Relaxed structures: TiSnS3Se

In TiSnS3Se, every Ti atom was replaced by Zr or Hf. Each began in the structure of TiSnS3Se, and the atoms and the lattice relaxed within its symmetry.

ZrSnS3Se (P3m1), held on the lattice of TiSnS3Se, relaxed in PBE+D3(BJ) (GPAW):
{"group": "P3m1", "cell": {"a": 3.553, "c": 11.692}, "sites": [["S", "1a", 0, 0, 0.2451], ["S", "1b", "1/3", "2/3", 0.0076], ["S", "1b", "1/3", "2/3", 0.5034], ["Se", "1c", "2/3", "1/3", 0.7377], ["Sn", "1c", "2/3", "1/3", 0.3739], ["Zr", "1a", 0, 0, 0.8822]]}
